Relaxed structures: VWRhPt

In VWRhPt, one Pt atom in 8 was replaced by Ni or Cu. All runs used one cell of 32 atoms, in which the atoms and the lattice relaxed.

VWRhPt (Pmmm), relaxed in HSE06:
{"group": "Pmmm", "cell": {"a": 3.781, "b": 3.83, "c": 3.9}, "sites": [["Pt", "1d", 0.5, 0, 0.5], ["Rh", "1g", 0, 0.5, 0.5], ["V", "1a", 0, 0, 0], ["W", "1f", 0.5, 0.5, 0]]}

Ni substituting for Pt in VWRhPt (Pmmm), 1 in 8, relaxed in r2SCAN:
{"group": "Fmmm", "cell": {"a": 7.81, "b": 15.162, "c": 15.312}, "sites": [["Ni", "4b", 0, 0, 0.5], ["Pt", "4a", 0, 0, 0], ["Pt", "8c", 0, 0.25, 0.25], ["Pt", "8h", 0, 0.2499, 0.5], ["Pt", "8i", 0, 0, 0.2495], ["Rh", "16m", 0, 0.1233, 0.3769], ["Rh", "16m", 0, 0.1249, 0.1248], ["V", "16k", 0.25, 0.1245, 0.25], ["V", "16o", 0.2478, 0.1241, 0.5], ["W", "16j", 0.25, 0.25, 0.1249], ["W", "16n", 0.246, 0, 0.377]]}

Ni substituting for Pt in VWRhPt (Pmmm), 1 in 8, relaxed in PBEsol:
{"group": "Fmmm", "cell": {"a": 7.769, "b": 15.093, "c": 15.245}, "sites": [["Ni", "4b", 0, 0, 0.5], ["Pt", "4a", 0, 0, 0], ["Pt", "8c", 0, 0.25, 0.25], ["Pt", "8h", 0, 0.2499, 0.5], ["Pt", "8i", 0, 0, 0.2495], ["Rh", "16m", 0, 0.1234, 0.3768], ["Rh", "16m", 0, 0.1248, 0.1248], ["V", "16k", 0.25, 0.1245, 0.25], ["V", "16o", 0.2477, 0.1242, 0.5], ["W", "16j", 0.25, 0.25, 0.1249], ["W", "16n", 0.246, 0, 0.377]]}

Ni substituting for Pt in VWRhPt (Pmmm), 1 in 8, relaxed in HSE06:
{"group": "Fmmm", "cell": {"a": 7.787, "b": 15.1, "c": 15.238}, "sites": [["Ni", "4b", 0, 0, 0.5], ["Pt", "4a", 0, 0, 0], ["Pt", "8c", 0, 0.25, 0.25], ["Pt", "8h", 0, 0.2498, 0.5], ["Pt", "8i", 0, 0, 0.2496], ["Rh", "16m", 0, 0.1233, 0.3769], ["Rh", "16m", 0, 0.1249, 0.1248], ["V", "16k", 0.25, 0.1246, 0.25], ["V", "16o", 0.248, 0.1242, 0.5], ["W", "16j", 0.25, 0.25, 0.1248], ["W", "16n", 0.2465, 0, 0.3768]]}

Cu substituting for Pt in VWRhPt (Pmmm), 1 in 8, relaxed in r2SCAN:
{"group": "Fmmm", "cell": {"a": 7.835, "b": 15.146, "c": 15.322}, "sites": [["Cu", "4b", 0, 0, 0.5], ["Pt", "4a", 0, 0, 0], ["Pt", "8c", 0, 0.25, 0.25], ["Pt", "8h", 0, 0.2494, 0.5], ["Pt", "8i", 0, 0, 0.2497], ["Rh", "16m", 0, 0.1233, 0.3765], ["Rh", "16m", 0, 0.125, 0.1247], ["V", "16k", 0.25, 0.1245, 0.25], ["V", "16o", 0.2493, 0.1246, 0.5], ["W", "16j", 0.25, 0.25, 0.1249], ["W", "16n", 0.2477, 0, 0.3761]]}

Cu substituting for Pt in VWRhPt (Pmmm), 1 in 8, relaxed in PBEsol:
{"group": "Fmmm", "cell": {"a": 7.793, "b": 15.073, "c": 15.257}, "sites": [["Cu", "4b", 0, 0, 0.5], ["Pt", "4a", 0, 0, 0], ["Pt", "8c", 0, 0.25, 0.25], ["Pt", "8h", 0, 0.2495, 0.5], ["Pt", "8i", 0, 0, 0.2496], ["Rh", "16m", 0, 0.1235, 0.3764], ["Rh", "16m", 0, 0.125, 0.1247], ["V", "16k", 0.25, 0.1245, 0.25], ["V", "16o", 0.2492, 0.1246, 0.5], ["W", "16j", 0.25, 0.25, 0.1249], ["W", "16n", 0.2476, 0, 0.3761]]}

Cu substituting for Pt in VWRhPt (Pmmm), 1 in 8, relaxed in HSE06:
{"group": "Fmmm", "cell": {"a": 7.817, "b": 15.088, "c": 15.241}, "sites": [["Cu", "4a", 0, 0, 0], ["Pt", "4b", 0, 0, 0.5], ["Pt", "8c", 0, 0.25, 0.25], ["Pt", "8h", 0, 0.2493, 0], ["Pt", "8i", 0, 0, 0.2503], ["Rh", "16m", 0, 0.1234, 0.1236], ["Rh", "16m", 0, 0.125, 0.3753], ["V", "16k", 0.25, 0.1245, 0.25], ["V", "16o", 0.2498, 0.1249, 0], ["W", "16j", 0.25, 0.25, 0.1248], ["W", "16n", 0.2484, 0, 0.1243]]}
